Relaxed structures: Ba3NiO4

In Ba3NiO4, one Ni atom in 4 was replaced by Mn or As. All runs used one cell of 32 atoms, in which the atoms and the lattice relaxed.

Mn substituting for Ni in Ba3NiO4 (R-3c), 1 in 4, spin-polarized, relaxed in r2SCAN:
{"group": "R32", "cell": {"a": 7.866, "c": 33.264}, "sites": [["Ba", "9d", 0, 0.5838, 0], ["Ba", "9e", 0, 0.584, 0.5], ["Ba", "18f", 0.0054, 0.4168, 0.7496], ["Mn", "3b", 0, 0, 0.5], ["Ni", "3a", 0, 0, 0], ["Ni", "6c", 0, 0, 0.2525], ["O", "6c", 0, 0, 0.1231], ["O", "6c", 0, 0, 0.3755], ["O", "9d", 0, 0.2313, 0], ["O", "9e", 0, 0.243, 0.5], ["O", "18f", 0.0018, 0.7692, 0.25]]}

Mn substituting for Ni in Ba3NiO4 (R-3c), 1 in 4, spin-polarized, relaxed in PBEsol:
{"group": "R32", "cell": {"a": 7.773, "c": 32.921}, "sites": [["Ba", "9d", 0, 0.5843, 0], ["Ba", "9e", 0, 0.5847, 0.5], ["Ba", "18f", 0.0053, 0.4162, 0.7493], ["Mn", "3b", 0, 0, 0.5], ["Ni", "3a", 0, 0, 0], ["Ni", "6c", 0, 0, 0.2504], ["O", "6c", 0, 0, 0.1229], ["O", "6c", 0, 0, 0.3757], ["O", "9d", 0, 0.2334, 0], ["O", "9e", 0, 0.2423, 0.5], ["O", "18f", 0.001, 0.7673, 0.2504]]}

Mn substituting for Ni in Ba3NiO4 (R-3c), 1 in 4, spin-polarized, relaxed in r2SCAN+rVV10:
{"group": "R32", "cell": {"a": 7.838, "c": 33.008}, "sites": [["Ba", "9d", 0, 0.5838, 0], ["Ba", "9e", 0, 0.5842, 0.5], ["Ba", "18f", 0.0051, 0.4167, 0.7497], ["Mn", "3b", 0, 0, 0.5], ["Ni", "3a", 0, 0, 0], ["Ni", "6c", 0, 0, 0.2527], ["O", "6c", 0, 0, 0.1232], ["O", "6c", 0, 0, 0.3756], ["O", "9d", 0, 0.2315, 0], ["O", "9e", 0, 0.2435, 0.5], ["O", "18f", 0.0022, 0.7689, 0.2499]]}

As substituting for Ni in Ba3NiO4 (R-3c), 1 in 4, spin-polarized, relaxed in r2SCAN:
{"group": "R3", "cell": {"a": 7.808, "c": 33.762}, "sites": [["As", "3a", 0, 0, 0.8575], ["Ba", "9b", 0.0002, 0.4157, 0.626], ["Ba", "9b", 0.0016, 0.5887, 0.3732], ["Ba", "9b", 0.0055, 0.4154, 0.12], ["Ba", "9b", 0.0939, 0.7595, 0.2081], ["Ni", "3a", 0, 0, 0.1251], ["Ni", "3a", 0, 0, 0.3736], ["Ni", "3a", 0, 0, 0.6254], ["O", "3a", 0, 0, 0.2455], ["O", "3a", 0, 0, 0.5017], ["O", "3a", 0, 0, 0.7456], ["O", "3a", 0, 0, 0.9975], ["O", "9b", 0.0972, 0.4271, 0.0412], ["O", "9b", 0.0978, 0.6674, 0.2898], ["O", "9b", 0.1001, 0.6754, 0.7942], ["O", "9b", 0.1291, 0.46, 0.546]]}

As substituting for Ni in Ba3NiO4 (R-3c), 1 in 4, spin-polarized, relaxed in PBEsol:
{"group": "R3", "cell": {"a": 7.72, "c": 33.396}, "sites": [["As", "3a", 0, 0, 0.1439], ["Ba", "9b", 0.0006, 0.415, 0.3746], ["Ba", "9b", 0.0009, 0.5736, 0.1259], ["Ba", "9b", 0.08, 0.7443, 0.9608], ["Ba", "9b", 0.0812, 0.3397, 0.214], ["Ni", "3a", 0, 0, 0.3773], ["Ni", "3a", 0, 0, 0.6264], ["Ni", "3a", 0, 0, 0.8731], ["O", "3a", 0, 0, 0.003], ["O", "3a", 0, 0, 0.2552], ["O", "3a", 0, 0, 0.4994], ["O", "3a", 0, 0, 0.7544], ["O", "9b", 0.0014, 0.7634, 0.377], ["O", "9b", 0.0026, 0.2102, 0.1216], ["O", "9b", 0.0031, 0.2402, 0.6262], ["O", "9b", 0.0087, 0.7653, 0.8734]]}

As substituting for Ni in Ba3NiO4 (R-3c), 1 in 4, spin-polarized, relaxed in r2SCAN+rVV10:
{"group": "R3", "cell": {"a": 7.777, "c": 33.465}, "sites": [["As", "3a", 0, 0, 0.1436], ["Ba", "9b", 0.0001, 0.4158, 0.3747], ["Ba", "9b", 0.0012, 0.5736, 0.1258], ["Ba", "9b", 0.0797, 0.7452, 0.9606], ["Ba", "9b", 0.0823, 0.3393, 0.2139], ["Ni", "3a", 0, 0, 0.3751], ["Ni", "3a", 0, 0, 0.6271], ["Ni", "3a", 0, 0, 0.8753], ["O", "3a", 0, 0, 0.003], ["O", "3a", 0, 0, 0.255], ["O", "3a", 0, 0, 0.4991], ["O", "3a", 0, 0, 0.7548], ["O", "9b", 0.0001, 0.7637, 0.3775], ["O", "9b", 0.0029, 0.2077, 0.1215], ["O", "9b", 0.0034, 0.2398, 0.6262], ["O", "9b", 0.0094, 0.7665, 0.8731]]}
